Relaxed structures: GaAlAsSb

In GaAlAsSb, every As atom was replaced by N or P. Each began in the structure of GaAlAsSb, and the atoms and the lattice relaxed within its symmetry.

GaAlPSb (Cm), held on the lattice of GaAlAsSb, relaxed in PBE (VASP):
{"group": "Cm", "cell": {"a": 15.668, "b": 4.216, "c": 7.306, "beta": 117.62}, "sites": [["Al", "2a", 0.0112, 0.5, 0.201], ["Al", "2a", 0.2474, 0, 0.5636], ["Ga", "2a", 0.2516, 0.5, 0.1003], ["Ga", "2a", 0.4898, 0.5, 0.6371], ["P", "2a", 0.0671, 0, 0.4019], ["P", "2a", 0.3071, 0.5, 0.4713], ["Sb", "2a", 0.0583, 0.5, 0.8895], ["Sb", "2a", 0.3177, 0, 0.9854]]}
